Relaxed structures: AlN

A uniaxial stress strained AlN along [111]. Positive strain is tensile. The atoms and the rest of the lattice relaxed, so that the only stress is the imposed one.

AlN (F-43m), +0.8% uniaxial strain along [111], relaxed in PBEsol (VASP):
{"group": "R3m", "cell": {"a": 3.092, "c": 7.643}, "sites": [["Al", "3a", 0, 0, 0.0004], ["N", "3a", 0, 0, 0.2496]]}

AlN (F-43m), +1.6% uniaxial strain along [111], relaxed in PBEsol (VASP):
{"group": "R3m", "cell": {"a": 3.088, "c": 7.703}, "sites": [["Al", "3a", 0, 0, 0.0008], ["N", "3a", 0, 0, 0.2492]]}

AlN (F-43m), +2.4% uniaxial strain along [111], relaxed in PBEsol (VASP):
{"group": "R3m", "cell": {"a": 3.085, "c": 7.764}, "sites": [["Al", "3a", 0, 0, 0.9989], ["N", "3a", 0, 0, 0.7511]]}

AlN (F-43m), +2.4% uniaxial strain along [111], other dimensions held, relaxed in PBEsol (VASP):
{"group": "R3m", "cell": {"a": 3.095, "c": 7.764}, "sites": [["Al", "3a", 0, 0, 0.001], ["N", "3a", 0, 0, 0.249]]}
